Relaxed structures: CuInSe2

The amount of W in CuInSe2 was varied, by putting it in place of one Cu atom in cells of 40 and 16 atoms. In each cell the atoms and the lattice relaxed.

CuInSe2 (I-42d), relaxed in SG4 (VASP):
{"group": "I-42d", "cell": {"a": 5.76, "c": 11.603}, "sites": [["Cu", "4a", 0, 0, 0], ["In", "4b", 0, 0, 0.5], ["Se", "8d", 0.2163, 0.75, 0.125]]}

W substituting for Cu in CuInSe2 (I-42d), 10% W, relaxed in r2SCAN (our DFT code):
{"group": "I-4", "cell": {"a": 13.06, "c": 11.743}, "sites": [["Cu", "2a", 0, 0, 0], ["Cu", "8g", 0.0979, 0.2981, 0.5012], ["Cu", "8g", 0.1005, 0.8, 0.7496], ["In", "2b", 0, 0, 0.5], ["In", "2d", 0, 0.5, 0.75], ["In", "8g", 0.1006, 0.2978, 0.9959], ["In", "8g", 0.1027, 0.8047, 0.2553], ["Se", "8g", 0.0357, 0.1418, 0.8738], ["Se", "8g", 0.0436, 0.6619, 0.6261], ["Se", "8g", 0.0581, 0.6372, 0.1273], ["Se", "8g", 0.0627, 0.1557, 0.3759], ["Se", "8g", 0.235, 0.7437, 0.8778], ["W", "2c", 0, 0.5, 0.25]]}

W substituting for Cu in CuInSe2 (I-42d), 10% W, relaxed in PBEsol (our DFT code):
{"group": "I-4", "cell": {"a": 12.976, "c": 11.661}, "sites": [["Cu", "2a", 0, 0, 0], ["Cu", "8g", 0.0978, 0.2975, 0.5016], ["Cu", "8g", 0.1005, 0.7999, 0.7492], ["In", "2b", 0, 0, 0.5], ["In", "2d", 0, 0.5, 0.75], ["In", "8g", 0.1001, 0.2977, 0.9961], ["In", "8g", 0.103, 0.8051, 0.2555], ["Se", "8g", 0.0335, 0.1407, 0.8737], ["Se", "8g", 0.0428, 0.6634, 0.6261], ["Se", "8g", 0.0602, 0.6354, 0.1275], ["Se", "8g", 0.0645, 0.1565, 0.3759], ["Se", "8g", 0.233, 0.7431, 0.8779], ["W", "2c", 0, 0.5, 0.25]]}

W substituting for Cu in CuInSe2 (I-42d), 10% W, relaxed in SG4 (VASP):
{"group": "I-4", "cell": {"a": 12.964, "c": 11.667}, "sites": [["Cu", "2a", 0, 0, 0], ["Cu", "8g", 0.0979, 0.2977, 0.5016], ["Cu", "8g", 0.1004, 0.7998, 0.749], ["In", "2b", 0, 0, 0.5], ["In", "2d", 0, 0.5, 0.75], ["In", "8g", 0.0999, 0.2977, 0.996], ["In", "8g", 0.1032, 0.8051, 0.256], ["Se", "8g", 0.0338, 0.1407, 0.8735], ["Se", "8g", 0.0429, 0.6631, 0.626], ["Se", "8g", 0.06, 0.6358, 0.1277], ["Se", "8g", 0.0643, 0.1564, 0.376], ["Se", "8g", 0.233, 0.7435, 0.8781], ["W", "2c", 0, 0.5, 0.25]]}

W substituting for Cu in CuInSe2 (I-42d), 10% W, relaxed in HSE06 (our DFT code):
{"group": "I-4", "cell": {"a": 13.104, "c": 11.795}, "sites": [["Cu", "2a", 0, 0, 0], ["Cu", "8g", 0.0978, 0.2982, 0.501], ["Cu", "8g", 0.1001, 0.7999, 0.7497], ["In", "2b", 0, 0, 0.5], ["In", "2d", 0, 0.5, 0.75], ["In", "8g", 0.1008, 0.2981, 0.9965], ["In", "8g", 0.1023, 0.8043, 0.2555], ["Se", "8g", 0.0391, 0.1434, 0.874], ["Se", "8g", 0.045, 0.6591, 0.6257], ["Se", "8g", 0.0555, 0.6392, 0.1284], ["Se", "8g", 0.0602, 0.1542, 0.376], ["Se", "8g", 0.2382, 0.745, 0.8776], ["W", "2c", 0, 0.5, 0.25]]}

W substituting for Cu in CuInSe2 (I-42d), 25% W, relaxed in r2SCAN (our DFT code):
16
Lattice="-3.0021 2.934 5.8431 3.0021 -2.934 5.8431 6.057 5.9215 0" pbc="T T T"
Cu 6.044 2.974 2.978
Se 1.492 1.764 4.379
Se 4.481 4.215 4.38
In 6.076 0.094 5.834
Cu 2.916 3.128 5.833
In 6.011 5.854 5.834
Cu 3.168 8.688 5.833
Se 1.889 -1.495 7.275
Se 4.141 1.521 7.275
Se 1.693 4.469 7.371
Se 4.39 7.347 7.371
W 3.015 0.013 8.737
In 6.044 2.974 8.716
In 0.013 2.947 8.758
Se 1.536 1.197 10.222
Se 4.605 4.667 10.223

W substituting for Cu in CuInSe2 (I-42d), 25% W, relaxed in PBEsol (our DFT code):
16
Lattice="-2.9982 2.9167 5.7824 2.9982 -2.9167 5.7824 6.0419 5.8791 0" pbc="T T T"
In 3.01 0.011 2.891
Cu 6.031 2.951 2.941
Se 1.502 1.777 4.347
Se 4.466 4.16 4.316
In 6.063 0.102 5.771
Cu 2.913 3.125 5.774
In 5.998 5.8 5.771
Cu 3.152 8.61 5.774
Se 1.923 -1.5 7.2
Se 4.096 1.523 7.2
Se 1.704 4.446 7.296
Se 4.361 7.289 7.296
In 6.031 2.951 8.614
W 3.01 0.011 8.662
Se 1.519 1.162 10.129
Se 4.597 4.658 10.099

W substituting for Cu in CuInSe2 (I-42d), 25% W, relaxed in SG4 (VASP):
16
Lattice="-2.9981 2.9029 5.7749 2.9981 -2.9029 5.7749 6.0565 5.8664 0" pbc="T T T"
In 3.013 0.015 2.889
Cu 6.041 2.948 2.943
Se 4.466 4.156 4.307
Se 1.499 1.758 4.351
In 6.071 0.126 5.765
Cu 2.905 3.125 5.763
In 6.012 5.77 5.765
Cu 3.182 8.578 5.763
Se 1.931 -1.496 7.187
Se 4.095 1.526 7.187
Se 1.697 4.441 7.294
Se 4.389 7.262 7.294
In 6.041 2.948 8.579
W 3.013 0.015 8.654
Se 1.529 1.175 10.126
Se 4.618 4.643 10.082

W substituting for Cu in CuInSe2 (I-42d), 25% W, relaxed in HSE06 (our DFT code):
16
Lattice="-2.9833 2.9431 5.9167 2.9833 -2.9431 5.9167 5.9778 5.8974 0" pbc="T T T"
Cu 5.975 2.952 2.994
In 2.992 5.895 2.978
Se 1.449 1.711 4.405
Se 4.458 4.251 4.453
In 5.995 0.044 5.92
Cu 2.904 3.073 5.909
In 5.955 5.859 5.92
Cu 3.08 8.716 5.909
Se 1.782 -1.495 7.379
Se 4.191 1.501 7.379
Se 1.621 4.447 7.434
Se 4.362 7.342 7.434
W 2.986 0.003 8.827
In 0.003 2.946 8.867
Se 1.54 1.238 10.322
Se 4.509 4.595 10.37
